Relaxed structures: Hf3ZrO

In Hf3ZrO, one O atom in 6 (next to 5 Hf and 1 Zr) was replaced by C, N or P. All runs used one cell of 30 atoms, in which the atoms and the lattice relaxed.

Hf3ZrO (P1), relaxed in HSE06:
30
Lattice="-5.1319 -3.2301 5.6275 5.1274 -3.2301 5.636 -0.0023 6.4593 5.6312" pbc="T T T"
Hf 0.003 0 0.004
Hf -0.025 1.615 2.748
Zr -0.045 -3.23 5.63
Hf 0.001 0 5.636
Zr -0.045 3.23 5.63
Hf -2.584 -1.625 6.57
Hf 2.545 -1.604 6.571
Hf -2.584 1.626 6.567
Hf 2.545 1.604 6.574
O -3.919 -3.23 7.525
O -1.267 -3.23 7.537
O 1.211 -0.001 7.529
O 3.862 -0.001 7.541
O -1.267 3.229 7.537
Hf -0.026 -1.616 8.379
Hf -0.027 1.614 8.379
Hf -0.026 4.844 8.379
Hf -2.597 -3.23 9.369
Zr 2.547 -3.231 9.434
Zr -2.582 -0.001 9.43
Hf 2.532 0 9.373
Hf -2.597 3.229 9.369
Zr 2.547 3.228 9.434
Zr -0.047 -3.23 11.262
Hf -0.002 0 11.267
Hf -2.587 1.626 12.198
Hf 2.543 1.604 12.205
O 1.209 -0.001 13.161
Hf -0.028 -1.616 14.011
Hf -0.03 1.614 14.011

C substituting for O (next to 5 Hf and 1 Zr) in Hf3ZrO (P1), 1 in 6, relaxed in r2SCAN:
30
Lattice="-5.1536 -3.2315 5.6212 5.1474 -3.2309 5.6284 -0.0025 6.4619 5.6246" pbc="T T T"
O 1.156 -0.002 1.894
Hf -0.031 1.619 2.752
Zr -0.026 -3.231 5.631
Hf 5.136 -3.229 5.631
Hf 0.014 0.014 5.63
Zr -0.045 3.222 5.62
Hf -2.593 -1.646 6.574
Hf 2.568 -1.596 6.557
Hf -2.587 1.62 6.561
Hf 2.566 1.614 6.567
C -1.267 -3.23 7.524
O 1.233 0.012 7.512
O 3.875 0.004 7.539
O -1.278 3.225 7.539
Hf -0.012 -1.631 8.365
Hf -0.038 1.604 8.369
Hf -0.04 4.844 8.373
Hf -2.618 -3.23 9.345
Zr 2.574 -3.233 9.416
Zr -2.607 0.012 9.416
Hf 2.536 0.011 9.366
Hf -2.631 3.221 9.356
Zr 2.538 3.218 9.401
Zr -0.031 -3.223 11.256
Hf 0.006 -0.017 11.251
Hf -2.599 1.648 12.201
Hf 2.56 1.599 12.187
O 1.224 -0.011 13.135
Hf -0.036 -1.613 13.999
Hf -0.02 1.631 13.992

C substituting for O (next to 5 Hf and 1 Zr) in Hf3ZrO (P1), 1 in 6, relaxed in PBEsol:
30
Lattice="-5.1171 -3.203 5.5556 5.1102 -3.2028 5.5619 -0.0032 6.4065 5.5591" pbc="T T T"
Hf -0.031 1.606 2.737
Zr -0.022 -3.203 5.563
Hf 5.094 -3.201 5.563
Hf 0.004 0.013 5.562
Zr -0.041 3.195 5.554
Hf -2.578 -1.629 6.487
Hf 2.549 -1.586 6.475
Hf -2.571 1.608 6.472
Hf 2.546 1.599 6.481
O -3.964 -3.204 7.428
C -1.259 -3.202 7.434
O 1.222 0.01 7.422
O 3.849 0.004 7.448
O -1.266 3.199 7.447
Hf -0.012 -1.615 8.284
Hf -0.038 1.592 8.284
Hf -0.041 4.803 8.291
Hf -2.598 -3.201 9.243
Zr 2.555 -3.204 9.289
Zr -2.588 0.014 9.29
Hf 2.517 0.013 9.262
Hf -2.608 3.192 9.252
Zr 2.522 3.189 9.278
Zr -0.029 -3.195 11.125
Hf -0.003 -0.015 11.118
Hf 2.54 1.587 12.035
Hf -2.585 1.631 12.05
O 1.213 -0.009 12.981
Hf -0.02 1.616 13.847
Hf -0.037 -1.599 13.852

C substituting for O (next to 5 Hf and 1 Zr) in Hf3ZrO (P1), 1 in 6, relaxed in HSE06:
30
Lattice="-5.1567 -3.2427 5.6255 5.1496 -3.2419 5.632 -0.0028 6.484 5.6284" pbc="T T T"
O 1.157 -0.002 1.896
Hf -0.027 1.625 2.754
Hf 5.138 -3.24 5.642
Hf 0.011 0.015 5.641
Zr -0.045 3.234 5.638
Zr -0.026 -3.242 5.651
Hf -2.597 -1.659 6.575
Hf 2.565 -1.593 6.555
Hf -2.59 1.632 6.562
Hf 2.565 1.612 6.568
C -1.267 -3.24 7.526
O 1.233 0.014 7.52
O 3.88 0.002 7.542
O -1.276 3.237 7.543
Hf -0.011 -1.639 8.371
Hf -0.039 1.609 8.379
Hf -0.037 4.86 8.381
Hf -2.616 -3.241 9.345
Zr 2.569 -3.244 9.415
Zr -2.613 0.01 9.419
Hf 2.539 0.008 9.366
Hf -2.632 3.233 9.357
Zr 2.536 3.229 9.4
Zr -0.031 -3.234 11.276
Hf 0.003 -0.017 11.265
Hf 2.558 1.595 12.19
Hf -2.602 1.664 12.204
O 1.224 -0.014 13.146
Hf -0.037 -1.619 14.01
Hf -0.02 1.639 14.001

N substituting for O (next to 5 Hf and 1 Zr) in Hf3ZrO (P1), 1 in 6, relaxed in r2SCAN:
30
Lattice="-5.1361 -3.2229 5.6218 5.1326 -3.2232 5.631 -0.002 6.4459 5.6263" pbc="T T T"
Hf -0.026 1.614 2.75
Zr -0.047 -3.224 5.636
Hf 5.131 -3.222 5.633
Hf 0.012 0.006 5.625
Zr -0.044 3.221 5.618
Hf -2.57 -1.64 6.577
Hf 2.556 -1.602 6.565
Hf -2.582 1.615 6.565
Hf 2.554 1.611 6.572
O -3.956 -3.223 7.518
N -1.268 -3.222 7.527
O 1.221 0.001 7.519
O 3.865 0.003 7.539
O -1.271 3.218 7.538
Hf -0.031 -1.632 8.355
Hf -0.031 1.603 8.37
Hf -0.032 4.833 8.374
Hf -2.588 -3.221 9.345
Zr 2.564 -3.225 9.426
Zr -2.59 0.008 9.424
Hf 2.529 0.001 9.371
Hf -2.614 3.221 9.362
Zr 2.539 3.215 9.421
Zr -0.034 -3.22 11.249
Hf 0.004 -0.008 11.251
Hf -2.575 1.643 12.204
Hf 2.55 1.601 12.194
O 1.214 -0.001 13.145
Hf -0.032 -1.608 14
Hf -0.037 1.632 13.982

N substituting for O (next to 5 Hf and 1 Zr) in Hf3ZrO (P1), 1 in 6, relaxed in PBEsol:
30
Lattice="-5.1021 -3.1941 5.5572 5.0971 -3.1943 5.5649 -0.0027 6.3908 5.5624" pbc="T T T"
Hf -0.025 1.601 2.734
Zr -0.044 -3.195 5.571
Hf 5.091 -3.192 5.565
Hf 0.005 0.007 5.558
Zr -0.042 3.195 5.555
Hf -2.555 -1.623 6.494
Hf 2.537 -1.589 6.483
Hf -2.567 1.602 6.48
Hf 2.535 1.597 6.487
O -3.929 -3.194 7.43
N -1.26 -3.193 7.438
O 1.211 0.001 7.43
O 3.84 0.004 7.448
O -1.261 3.192 7.448
Hf -0.032 -1.616 8.273
Hf -0.032 1.59 8.288
Hf -0.033 4.793 8.294
Hf -2.57 -3.193 9.241
Zr 2.545 -3.195 9.303
Zr -2.573 0.01 9.303
Hf 2.512 0.002 9.267
Hf -2.595 3.193 9.26
Zr 2.522 3.188 9.299
Zr -0.033 -3.19 11.12
Hf -0.004 -0.005 11.12
Hf 2.53 1.59 12.044
Hf -2.561 1.628 12.058
O 1.203 0.002 12.993
Hf -0.037 1.619 13.837
Hf -0.034 -1.591 13.853

N substituting for O (next to 5 Hf and 1 Zr) in Hf3ZrO (P1), 1 in 6, relaxed in HSE06:
30
Lattice="-5.1389 -3.2317 5.6264 5.1351 -3.2319 5.6354 -0.0021 6.4637 5.6309" pbc="T T T"
Hf -0.003 0.002 0.007
Hf -0.025 1.619 2.752
Hf 0.009 0.006 5.635
Zr -0.045 3.23 5.632
Zr -0.048 -3.233 5.653
Hf -2.574 -1.651 6.579
Hf 2.555 -1.599 6.567
Hf -2.584 1.626 6.567
Hf 2.553 1.609 6.575
O -3.958 -3.232 7.526
N -1.267 -3.231 7.529
O 1.222 0.001 7.526
O 3.87 0.003 7.542
O -1.269 3.227 7.541
Hf -0.031 -1.638 8.362
Hf -0.031 1.608 8.378
Hf -0.03 4.846 8.381
Hf -2.585 -3.23 9.346
Zr 2.563 -3.234 9.432
Zr -2.592 0.007 9.431
Hf 2.533 0 9.373
Hf -2.614 3.231 9.365
Zr 2.539 3.224 9.427
Zr -0.036 -3.228 11.267
Hf 0.001 -0.007 11.265
Hf 2.549 1.598 12.201
Hf -2.578 1.655 12.21
O 1.215 -0.002 13.157
Hf -0.031 -1.613 14.011
Hf -0.038 1.638 13.993

P substituting for O (next to 5 Hf and 1 Zr) in Hf3ZrO (P1), 1 in 6, relaxed in r2SCAN:
30
Lattice="-5.2305 -3.2686 5.6198 5.2141 -3.2629 5.6206 -0.0029 6.516 5.6114" pbc="T T T"
O 1.083 -0.011 1.88
Hf -0.07 1.634 2.744
Zr -0.057 3.194 5.6
Hf -0.039 -0.02 5.694
Hf -2.806 -1.617 6.485
Hf -2.624 1.642 6.527
Hf 2.6 1.61 6.524
Hf 2.585 -1.579 6.562
P -1.242 -3.261 7.515
O 3.91 -0.006 7.527
O 1.265 0.061 7.514
O -1.303 3.251 7.523
Hf -0.063 4.86 8.339
Hf -0.036 1.639 8.366
Hf 0.148 -1.531 8.525
Zr -2.647 -0.045 9.333
Zr 2.618 3.29 9.257
Hf -2.854 -3.3 9.412
Zr 2.587 -3.256 9.393
Hf 2.593 0.119 9.362
Hf -2.632 3.165 9.371
Zr 0.178 3.274 11.115
Zr -0.08 -3.241 11.241
Hf 5.17 3.212 11.226
Hf -0.002 0.019 11.269
Hf -2.782 1.57 12.103
Hf 2.596 1.585 12.188
O 1.274 -0.067 13.122
Hf -0.029 -1.658 13.989
Hf 0.16 1.533 14.133

P substituting for O (next to 5 Hf and 1 Zr) in Hf3ZrO (P1), 1 in 6, relaxed in PBEsol:
30
Lattice="-5.1972 -3.2357 5.5597 5.1795 -3.2299 5.5594 -0.0035 6.4473 5.5491" pbc="T T T"
O 1.088 -0.011 1.867
Hf -0.077 1.615 2.735
Zr -0.067 3.153 5.533
Hf -0.051 -0.037 5.629
Hf -2.802 -1.59 6.409
Hf -2.612 1.621 6.446
Hf 2.58 1.597 6.44
Hf 2.569 -1.572 6.497
P -1.23 -3.232 7.399
O 3.885 -0.001 7.446
O 1.256 0.052 7.425
O -1.296 3.211 7.432
Hf -0.032 1.623 8.277
Hf -0.07 4.81 8.258
Hf 0.135 -1.516 8.456
Zr 2.619 3.256 9.15
Zr -2.627 -0.043 9.224
Hf -2.82 -3.273 9.308
Zr 2.574 -3.221 9.285
Hf 2.573 0.126 9.261
Hf -2.606 3.128 9.273
Zr 0.196 3.237 10.97
Zr -0.091 -3.206 11.121
Hf 5.131 3.172 11.105
Hf -0.015 0.035 11.153
Hf -2.777 1.532 11.962
Hf 2.578 1.575 12.058
O 1.266 -0.061 12.983
Hf -0.023 -1.647 13.851
Hf 0.154 1.517 14.004

P substituting for O (next to 5 Hf and 1 Zr) in Hf3ZrO (P1), 1 in 6, relaxed in HSE06:
30
Lattice="-5.2325 -3.2769 5.6261 5.2179 -3.2725 5.6278 -0.0033 6.5377 5.6204" pbc="T T T"
O 1.087 -0.011 1.881
Hf -0.061 1.638 2.748
Zr -0.052 3.215 5.623
Hf -0.036 -0.013 5.702
Hf -2.807 -1.624 6.498
Hf 2.602 1.606 6.536
Hf -2.622 1.658 6.535
Hf 2.58 -1.576 6.561
P -1.239 -3.264 7.519
O 3.915 -0.015 7.536
O 1.266 0.07 7.527
O -1.301 3.27 7.536
Hf -0.044 1.641 8.381
Hf -0.051 4.875 8.353
Hf 0.155 -1.538 8.526
Zr -2.656 -0.042 9.349
Zr 2.608 3.299 9.265
Hf -2.849 -3.306 9.417
Zr 2.573 -3.27 9.408
Hf 2.596 0.11 9.371
Hf -2.641 3.181 9.379
Zr 0.184 3.283 11.141
Hf 5.179 3.231 11.247
Zr -0.074 -3.251 11.265
Hf -0.001 0.017 11.287
Hf -2.782 1.595 12.122
Hf 2.594 1.584 12.199
O 1.275 -0.072 13.14
Hf -0.034 -1.659 14.006
Hf 0.16 1.545 14.137
